Crystal record: IrRu3Ge4 (R3)

This crystal was derived from RuGe (P213) by replacing 25% of the Ru by Mo in an ordered pattern, then replacing Mo by Ir.

VASP relaxed the cell in PBEsol, with PBE PAW potentials (Ge_d, Ru_pv, Ir), a 500 eV cutoff, Gaussian smearing of 0.1 eV. A copy was also relaxed with the machine-learned potential PET-OMat-S.

Computing times, on virtual CPUs of a shared Intel Xeon server
Method | k-points | One run
PBEsol (VASP) | 7×7×7 | 2.7 min on 1 CPU
r2SCAN (VASP) | 7×7×7 | 1.9 min on 4 CPUs
PET-OMat-S | n/a | under 1 s on 1 CPU
One run is the wall time to compute the 8-atom cell from scratch, at fixed geometry with those k-points, plus any analysis of its bands, orbitals and charges, which differs between methods.

The density of states is a broadened average over interpolated bands, and can be 20% or more from the value at the Fermi level itself.

The crystal is trigonal (R3). Its primitive cell in extended XYZ format, in Å:
8
Lattice="4.8534 0.0059 0.0059 0.0059 4.8534 0.0059 0.0059 0.0059 4.8534" pbc="T T T"
Ge 3.246 3.246 3.246
Ge 4.064 1.63 0.771
Ge 0.771 4.064 1.63
Ge 1.63 0.771 4.064
Ir 1.816 1.816 1.816
Ru 0.645 3.046 4.242
Ru 4.242 0.645 3.046
Ru 3.046 4.242 0.645

Property | Method and value
Formation energy (eV/atom) | PBEsol gives −0.281, PET-OMat-S gives −0.243
Volume per atom (Å³) | PBEsol gives 14.29, PET-OMat-S gives 14.81
Bulk modulus (GPa) | PET-OMat-S gives 160
Density of states at E_F (states/eV per atom) | PBEsol gives 0.70

It has no band gap in PBEsol, and the states at the Fermi level are mainly Ru d. The hybrid HSE06 in the program VASP has no result, as it failed a test of convergence.

At 0 K, PET-OMat-S finds no imaginary vibration in a supercell of 64 atoms.